Relaxed structures from a DFT study of Si (Fd-3m) with Pb on 1.56% of the Si sites (7.7×10²⁰ cm⁻³); periodic array of neutral dopants, at the undoped r2SCAN lattice

They can include metastable forms, forms that only their symmetry keeps from distorting, and reference structures, such as a clean host or a free molecule. Many lattices were held, and may come from another functional.

A doped cell (1 Pb and 63 Si atoms), relaxed in r2SCAN on the undoped crystal's lattice:
64
Lattice="10.8887 0 0 0 10.8887 0 0 0 10.8887" pbc="T T T"
Si 0.65 0.685 0.711
Si 6.159 0.682 0.712
Si 3.402 3.437 0.711
Si 8.847 3.406 0.679
Si 0.682 6.129 0.679
Si 6.127 6.125 0.679
Si 3.406 8.817 0.711
Si 8.851 8.85 0.679
Si 4.763 2.042 2.041
Si 7.486 4.765 2.039
Si 10.211 7.489 2.039
Si 2.045 10.213 2.04
Si 10.193 2.045 2.057
Si 2.043 4.783 2.057
Si 4.766 7.471 2.057
Si 7.504 10.21 2.057
Si 3.404 0.683 3.401
Si 8.849 0.683 3.4
Si 0.682 3.405 3.403
Si 6.126 3.405 3.4
Si 3.404 6.128 3.401
Si 8.849 6.127 3.401
Si 0.682 8.85 3.399
Si 6.126 8.849 3.403
Si 7.505 2.044 4.745
Si 4.765 4.784 4.745
Si 2.042 7.471 4.745
Si 10.192 10.21 4.745
Si 2.045 2.042 4.761
Si 10.21 4.765 4.763
Si 7.487 7.489 4.763
Si 4.763 10.213 4.761
Si 0.649 0.681 6.091
Si 6.159 0.684 6.09
Si 3.406 3.438 6.09
Si 8.85 3.405 6.124
Si 0.682 6.125 6.123
Si 6.126 6.129 6.123
Si 3.403 8.817 6.09
Si 8.846 8.849 6.123
Si 4.888 2.168 7.361
Si 1.922 10.089 7.362
Si 10.209 2.042 7.486
Si 2.045 4.768 7.487
Si 7.504 4.783 7.485
Si 4.764 7.488 7.486
Si 10.193 7.472 7.484
Si 7.488 10.213 7.486
Pb 3.406 0.684 8.844
Si 8.849 0.683 8.845
Si 0.65 3.438 8.847
Si 6.159 3.438 8.844
Si 3.405 6.128 8.846
Si 8.849 6.128 8.845
Si 0.65 8.818 8.843
Si 6.159 8.817 8.847
Si 7.489 2.042 10.205
Si 4.764 4.767 10.205
Si 10.193 4.784 10.207
Si 2.045 7.488 10.205
Si 7.505 7.471 10.207
Si 10.209 10.212 10.205
Si 1.922 2.165 10.327
Si 4.887 10.089 10.328
